Relaxed structures from a DFT study of Y on Ge's site in GeO2 (P42/mnm)

They can include metastable forms, forms that only their symmetry keeps from distorting, and reference structures, such as a clean host or a free molecule. Many lattices were held, and may come from another functional.

A supercell with the defect (23 Ge, 48 O and 1 Y atoms, charge -1), relaxed in r2SCAN:
72
Lattice="-8.8416 0 0 0 -8.8416 0 -4.4208 -4.4208 8.6625" pbc="T T T"
Ge -4.424 -8.838 0
Y -0.001 -8.84 0
O -3.03 -7.516 0
O -7.356 -7.35 0
O -1.325 -5.811 0
O -5.717 -5.711 0
Ge -4.424 -4.418 0
Ge -0.003 -4.417 0
O -3.131 -3.124 0
O -7.523 -3.023 0
O -1.492 -1.485 0
O -5.818 -1.318 0
O -5.262 -7.965 1.449
O -7.971 -5.256 1.449
O -3.559 -5.283 1.442
O -5.289 -3.552 1.442
O -0.876 -3.579 1.449
O -3.585 -0.87 1.449
Ge -6.588 -6.581 1.452
Ge -2.218 -6.624 1.476
Ge -2.26 -2.253 1.452
Ge -6.629 -2.212 1.477
O -0.929 -7.912 1.676
O -7.918 -0.923 1.678
O -10.218 -10.212 2.894
O -5.725 -10.218 2.914
Ge -4.424 -8.838 2.895
O -7.471 -7.464 2.894
O -3.123 -7.458 2.914
O -5.761 -5.754 2.893
O -10.224 -5.718 2.914
Ge -8.844 -4.417 2.895
Ge -4.424 -4.417 2.869
O -7.465 -3.116 2.914
O -3.087 -3.081 2.893
Ge -8.844 -8.838 2.954
Ge -6.634 -11.048 4.331
Ge -2.213 -11.049 4.331
O -3.561 -9.7 4.331
O -5.286 -7.976 4.331
Ge -6.634 -6.628 4.331
Ge -2.213 -6.628 4.331
O -7.982 -5.28 4.331
O -3.565 -5.276 4.293
O -9.707 -3.556 4.331
O -5.283 -3.559 4.293
O -7.986 -9.697 4.37
O -9.703 -7.98 4.37
O -5.803 -10.14 5.749
O -3.043 -7.537 5.749
O -10.145 -5.798 5.749
Ge -4.424 -4.417 5.708
O -7.543 -3.038 5.749
O -10.181 -10.175 5.77
Ge -8.844 -8.839 5.793
Ge -4.424 -8.838 5.768
O -7.508 -7.501 5.77
O -5.797 -5.791 5.768
Ge -8.844 -4.417 5.768
O -3.05 -3.044 5.768
O -5.35 -12.333 6.987
O -12.338 -5.344 6.984
O -9.683 -12.386 7.214
Ge -11.009 -11.002 7.211
Ge -6.638 -11.044 7.186
O -12.392 -9.677 7.214
O -7.979 -9.703 7.22
O -9.709 -7.973 7.22
O -5.297 -8 7.214
Ge -6.681 -6.674 7.21
Ge -11.049 -6.633 7.186
O -8.006 -5.29 7.214

A supercell with the defect (63 Ge, 128 O and 1 Y atoms, charge -1), relaxed in r2SCAN:
192
Lattice="-8.8416 -8.8416 0 8.8416 -8.8416 0 0 -8.8416 11.55" pbc="T T T"
O -1.326 -14.654 0
Ge 0.002 -13.274 0
O -3.071 -11.913 0
O 1.352 -11.912 0
O -5.812 -10.167 0
O -1.352 -10.193 0
O 3.07 -10.193 0
Ge -4.432 -8.84 0
Ge 0 -8.842 0
Ge 4.432 -8.843 0
O -3.07 -7.49 0
O 1.352 -7.49 0
O 5.812 -7.516 0
O -7.35 -7.351 0
O -1.352 -5.771 0
O 3.071 -5.77 0
O -5.714 -5.713 0
Ge -4.421 -4.421 0
Ge -0.002 -4.41 0
Ge 4.421 -4.421 0
O -3.128 -3.128 0
O 1.326 -3.029 0
O -1.491 -1.491 0
Y 0 0 0
O -3.564 -14.12 1.441
O -5.278 -12.405 1.441
O -0.864 -12.405 1.438
Ge -2.212 -11.053 1.441
Ge 2.215 -11.057 1.444
O -3.563 -9.706 1.438
O 0.86 -9.702 1.437
O -0.86 -7.981 1.437
O 3.563 -7.977 1.438
Ge -2.215 -6.626 1.444
Ge 2.212 -6.63 1.441
O 0.864 -5.278 1.438
Ge -2.215 -15.468 1.481
Ge 2.257 -15.426 1.457
O 0.866 -14.103 1.459
O 3.557 -12.399 1.461
Ge -6.626 -11.057 1.481
Ge 6.584 -11.099 1.457
O 5.261 -9.708 1.459
O -5.261 -7.975 1.459
O -3.557 -5.285 1.461
O -0.866 -3.58 1.459
O -0.928 -16.755 1.686
O -7.914 -9.769 1.686
O -3.133 -16.288 2.924
O 1.372 -16.312 2.904
O 3.083 -14.6 2.908
O -1.395 -14.55 2.924
Ge -4.421 -13.262 2.895
Ge -0.008 -13.256 2.893
Ge 4.421 -13.263 2.892
O -7.447 -11.975 2.924
O -3.07 -11.912 2.888
O 1.345 -11.905 2.888
O 5.758 -11.925 2.908
O -5.708 -10.237 2.924
O -1.353 -10.194 2.88
O 3.064 -10.187 2.888
O 7.47 -10.213 2.904
Ge -4.414 -8.849 2.893
Ge 0 -8.842 2.872
Ge 4.414 -8.834 2.893
O -3.064 -7.496 2.888
O 1.353 -7.489 2.88
O -1.345 -5.778 2.888
O 3.07 -5.771 2.888
Ge 0.008 -4.427 2.893
Ge 0 -17.683 2.966
O 3.565 -16.828 4.335
Ge -2.216 -15.467 4.345
Ge 2.206 -15.477 4.34
O -3.568 -14.115 4.345
O 0.855 -14.118 4.335
O 5.281 -14.123 4.333
O -5.274 -12.409 4.345
O -0.852 -12.387 4.338
O 3.561 -12.402 4.333
O 7.986 -12.407 4.335
Ge -6.626 -11.057 4.345
Ge -2.21 -11.052 4.33
Ge 2.212 -11.053 4.326
Ge 6.636 -11.047 4.339
O -3.545 -9.694 4.338
O 0.86 -9.701 4.31
O 5.276 -9.697 4.335
O -0.859 -7.982 4.31
O 3.545 -7.99 4.338
Ge -2.212 -6.63 4.326
Ge 2.21 -6.631 4.33
O 0.852 -5.297 4.338
O 0.864 -18.547 4.392
O -0.864 -16.819 4.392
Ge 0 -8.841 5.738
O -1.351 -19.034 5.787
Ge 0 -17.683 5.812
O -3.076 -16.326 5.785
O 1.351 -16.332 5.787
O 5.765 -16.326 5.765
O -5.774 -14.615 5.777
O -1.357 -14.607 5.785
O 3.068 -14.615 5.773
O 7.484 -14.607 5.765
Ge -4.421 -13.262 5.78
Ge 0 -13.262 5.775
Ge 4.421 -13.262 5.77
O -7.484 -11.918 5.785
O -3.068 -11.91 5.777
O 1.357 -11.918 5.765
O 5.774 -11.91 5.773
O -5.765 -10.199 5.785
O -1.351 -10.193 5.763
O 3.076 -10.199 5.765
Ge -4.421 -8.842 5.775
Ge 4.421 -8.842 5.775
O 1.351 -7.49 5.763
Ge 0 -4.421 5.775
O -0.852 -21.228 7.212
Ge -2.211 -19.894 7.22
Ge 2.212 -19.895 7.224
O -3.545 -18.535 7.212
O 0.859 -18.543 7.24
O -5.276 -16.828 7.215
O -0.86 -16.823 7.24
O 3.545 -16.831 7.212
Ge -6.636 -15.477 7.211
Ge -2.212 -15.471 7.224
Ge 2.21 -15.473 7.22
Ge 6.626 -15.467 7.205
O -7.986 -14.118 7.215
O -3.561 -14.122 7.217
O 0.852 -14.138 7.212
O 5.274 -14.115 7.205
O -5.281 -12.402 7.217
O -0.855 -12.407 7.215
O 3.568 -12.409 7.205
Ge 2.216 -11.058 7.205
Ge -2.206 -11.047 7.21
O -3.565 -9.697 7.215
O 0.864 -9.705 7.158
O -0.864 -7.978 7.158
O -7.47 -16.312 8.646
O 5.708 -16.288 8.626
O -5.758 -14.6 8.642
O 7.447 -14.55 8.626
O 1.395 -11.975 8.626
O -3.083 -11.925 8.642
O -1.372 -10.213 8.646
O 3.133 -10.236 8.626
Ge 0 -8.842 8.584
Ge -0.008 -22.098 8.657
O -3.07 -20.754 8.662
O 1.345 -20.747 8.662
O -1.353 -19.036 8.67
O 3.063 -19.028 8.662
Ge -4.414 -17.691 8.657
Ge 0 -17.683 8.678
Ge 4.414 -17.675 8.657
O -3.064 -16.338 8.662
O 1.353 -16.331 8.67
O -1.345 -14.619 8.662
O 3.07 -14.613 8.662
Ge -4.421 -13.262 8.658
Ge 0.008 -13.269 8.657
Ge 4.421 -13.262 8.655
O 7.914 -16.755 9.864
O 0.928 -9.769 9.864
O 0.866 -22.945 10.091
O -0.864 -21.247 10.112
O 3.557 -21.24 10.089
Ge -2.212 -19.895 10.109
Ge 2.215 -19.898 10.106
O -3.563 -18.548 10.112
O 0.86 -18.543 10.113
O 5.261 -18.55 10.091
O -5.261 -16.817 10.091
O -0.86 -16.823 10.113
O 3.563 -16.819 10.112
Ge -2.215 -15.468 10.107
Ge 2.212 -15.471 10.109
Ge 6.626 -15.468 10.069
Ge -6.585 -15.426 10.093
O -3.557 -14.126 10.089
O 0.864 -14.12 10.112
O 5.278 -14.12 10.109
O -0.866 -12.421 10.091
O 3.564 -12.405 10.109
Ge -2.257 -11.099 10.093
Ge 2.216 -11.057 10.069

A supercell with the defect (23 Ge, 48 O and 1 Y atoms, charge -1), relaxed in HSE06:
72
Lattice="-8.834 0 0 0 -8.834 0 -4.417 -4.417 8.6365" pbc="T T T"
O -3.024 -7.512 0
O -7.346 -7.346 0
O -1.323 -5.81 0
O -5.71 -5.71 0
Ge -4.417 -4.417 0
Ge 0 -4.417 0
O -3.124 -3.124 0
O -7.512 -3.024 0
O -1.488 -1.488 0
O -5.81 -1.322 0
Ge -4.417 0 0
Y 0 0 0
O -5.254 -7.963 1.444
Ge -6.579 -6.579 1.447
O -7.963 -5.253 1.444
O -3.553 -5.281 1.438
O -5.281 -3.553 1.438
O -0.871 -3.581 1.444
Ge -2.255 -2.255 1.447
O -3.581 -0.871 1.444
Ge -2.212 -6.622 1.472
Ge -6.622 -2.212 1.472
O -0.925 -7.909 1.671
O -7.909 -0.924 1.671
O -10.208 -10.208 2.886
O -5.72 -10.212 2.905
Ge -8.834 -8.834 2.945
Ge -4.417 -8.834 2.886
O -7.46 -7.46 2.886
O -3.115 -7.456 2.905
O -5.754 -5.754 2.883
O -10.213 -5.72 2.905
Ge -8.834 -4.417 2.886
Ge -4.417 -4.417 2.86
O -7.456 -3.114 2.905
O -3.08 -3.08 2.883
O -3.556 -9.694 4.318
O -5.277 -7.973 4.318
Ge -6.626 -6.626 4.318
Ge -2.209 -6.626 4.318
O -7.974 -5.278 4.318
O -3.561 -5.273 4.279
O -9.695 -3.557 4.318
O -5.274 -3.56 4.279
Ge -6.626 -2.209 4.318
Ge -2.209 -2.209 4.318
O -7.977 -9.691 4.357
O -9.69 -7.978 4.357
O -5.795 -10.137 5.731
O -3.038 -7.532 5.732
O -10.137 -5.795 5.732
Ge -4.417 -4.417 5.691
O -7.531 -3.039 5.732
O -10.171 -10.171 5.754
Ge -8.834 -8.834 5.776
Ge -4.417 -8.834 5.751
O -7.497 -7.497 5.754
O -5.791 -5.791 5.75
Ge -8.834 -4.417 5.751
O -3.043 -3.043 5.75
O -5.341 -12.327 6.966
O -12.326 -5.342 6.965
O -9.67 -12.38 7.192
Ge -10.996 -10.996 7.189
Ge -6.629 -11.039 7.165
O -12.38 -9.67 7.192
O -7.97 -9.698 7.198
O -9.698 -7.97 7.198
O -5.288 -7.998 7.192
Ge -6.672 -6.672 7.189
Ge -11.039 -6.629 7.165
O -7.998 -5.288 7.192

A supercell with the defect (23 Ge, 48 O and 1 Y atoms, charge -1), relaxed in PBEsol:
72
Lattice="-8.8986 0 0 0 -8.8986 0 -4.4493 -4.4493 8.7285" pbc="T T T"
O -3.044 -7.568 0
O -7.407 -7.406 0
O -1.33 -5.855 0
O -5.754 -5.754 0
Ge -4.449 -4.45 0
Ge 0 -4.449 0
O -3.145 -3.145 0
O -7.569 -3.043 0
O -1.493 -1.492 0
O -5.856 -1.33 0
Y -8.897 -0.002 0
Ge -4.449 0 0
O -5.293 -8.022 1.459
Ge -2.227 -6.672 1.487
Ge -6.629 -6.628 1.462
O -8.022 -5.293 1.459
O -3.58 -5.319 1.453
O -5.319 -3.58 1.452
O -0.877 -3.605 1.459
Ge -2.27 -2.27 1.461
Ge -6.672 -2.228 1.487
O -3.606 -0.877 1.459
O -0.927 -7.972 1.677
O -7.972 -0.927 1.678
O -10.282 -10.282 2.915
O -5.76 -10.29 2.935
Ge -4.45 -8.899 2.916
O -7.515 -7.515 2.915
O -3.139 -7.507 2.935
O -10.29 -5.76 2.935
O -5.797 -5.796 2.915
Ge -8.899 -4.449 2.916
Ge -4.449 -4.449 2.891
O -7.508 -3.139 2.935
O -3.102 -3.102 2.914
Ge -8.899 -8.899 2.974
O -3.587 -5.312 4.327
O -5.312 -3.586 4.326
O -8.036 -9.762 4.402
O -3.583 -9.764 4.364
O -9.761 -8.036 4.401
O -5.315 -8.032 4.364
Ge -6.674 -6.674 4.364
Ge -2.225 -6.674 4.364
O -8.033 -5.316 4.364
O -9.766 -3.583 4.364
Ge -6.674 -2.225 4.364
Ge -2.225 -2.225 4.364
O -10.246 -10.246 5.814
O -5.84 -10.21 5.793
Ge -8.898 -8.899 5.838
Ge -4.449 -8.899 5.812
O -7.552 -7.552 5.814
O -3.058 -7.588 5.794
O -10.209 -5.841 5.794
O -5.833 -5.833 5.813
Ge -8.898 -4.449 5.812
Ge -4.45 -4.449 5.754
O -7.587 -3.058 5.793
O -3.066 -3.066 5.813
O -12.421 -5.376 7.05
O -5.375 -12.422 7.052
Ge -6.676 -11.121 7.242
Ge -11.12 -6.677 7.241
O -9.742 -12.471 7.269
Ge -11.078 -11.078 7.267
O -8.029 -9.768 7.276
O -12.471 -9.742 7.269
O -5.326 -8.055 7.269
O -9.768 -8.029 7.276
Ge -6.72 -6.72 7.267
O -8.055 -5.326 7.269
